Relaxed structures: In3GaP2As2

One point defect at a time was put into In3GaP2As2: As vacancy (next to 4 In); As-on-In antisite (site 1 of 2); Ga-on-In antisite (site 2 of 2). The perfect cell has 32 atoms. Its lattice was held, and the atoms relaxed.

A neutral As vacancy (next to 4 In) in In3GaP2As2 (Amm2), 32-atom cell, relaxed in PBEsol (Quantum ESPRESSO):
{"group": "Cmm2", "cell": {"a": 8.318, "b": 16.58, "c": 11.753}, "sites": [["As", "2a", 0, 0, 0.1156], ["As", "2a", 0, 0, 0.6217], ["As", "2b", 0, 0.5, 0.1151], ["As", "4e", 0, 0.2447, 0.1239], ["As", "4e", 0, 0.2558, 0.6164], ["Ga", "4c", 0.25, 0.25, 0.4963], ["Ga", "4d", 0.2498, 0, 0.9949], ["In", "4c", 0.25, 0.25, 0.9894], ["In", "4d", 0.2204, 0.5, 0.5154], ["In", "4e", 0, 0.1204, 0.2629], ["In", "4e", 0, 0.1262, 0.7554], ["In", "4e", 0, 0.3731, 0.2523], ["In", "4e", 0, 0.3955, 0.7349], ["P", "8f", 0.2434, 0.3828, 0.874], ["P", "8f", 0.2442, 0.372, 0.3858]]}

A neutral As-on-In antisite (site 1 of 2) in In3GaP2As2 (Amm2), 32-atom cell, spin-polarized, relaxed in PBEsol (Quantum ESPRESSO):
{"group": "Cmm2", "cell": {"a": 8.318, "b": 16.58, "c": 11.753}, "sites": [["As", "2a", 0, 0, 0.4887], ["As", "4c", 0.25, 0.25, 0.124], ["As", "4c", 0.25, 0.25, 0.616], ["As", "4d", 0.2415, 0, 0.6193], ["As", "4d", 0.2492, 0, 0.1177], ["Ga", "2a", 0, 0, 0.9986], ["Ga", "2b", 0, 0.5, 0.9974], ["Ga", "4e", 0, 0.2543, 0.4974], ["In", "2b", 0, 0.5, 0.4911], ["In", "4e", 0, 0.252, 0.9936], ["In", "8f", 0.2458, 0.1251, 0.7539], ["In", "8f", 0.2463, 0.1254, 0.2566], ["P", "4e", 0, 0.1193, 0.8821], ["P", "4e", 0, 0.1358, 0.3855], ["P", "4e", 0, 0.3705, 0.3785], ["P", "4e", 0, 0.3825, 0.8768]]}

A neutral Ga-on-In antisite (site 2 of 2) in In3GaP2As2 (Amm2), 32-atom cell, relaxed in PBEsol (Quantum ESPRESSO):
32
Lattice="-8.3177 0 0 4.1589 -8.2902 0 0 0 11.7529" pbc="T T T"
As -2.079 -8.181 1.444
As -2.079 -0.014 1.36
As -2.079 -4.251 1.549
As -6.238 -4.12 1.465
Ga -2.079 -6.211 2.996
In 2.079 -6.217 2.984
In -2.079 -2.095 2.992
In -6.238 -2.036 2.996
P -4.061 -6.135 4.377
P -0.097 -6.135 4.377
P -4.158 -2.166 4.466
P -0.001 -2.166 4.466
In -4.134 -8.275 5.79
In -0.024 -8.275 5.79
Ga -4.135 -4.168 5.797
Ga -0.024 -4.168 5.797
As 2.079 -4.169 7.19
As -2.079 -4.136 7.239
As 2.079 -8.268 7.299
As -6.238 -0.013 7.355
In -2.079 -6.212 8.872
In 2.079 -6.212 8.865
In -6.238 -2.112 8.872
In -2.079 -2.044 8.869
P -4.16 -6.308 10.347
P 0.001 -6.308 10.347
P -4.159 -1.982 10.368
P 0 -1.982 10.368
Ga -4.142 -8.274 11.735
Ga -0.017 -8.274 11.735
In -4.135 -4.158 11.722
In -0.024 -4.158 11.722
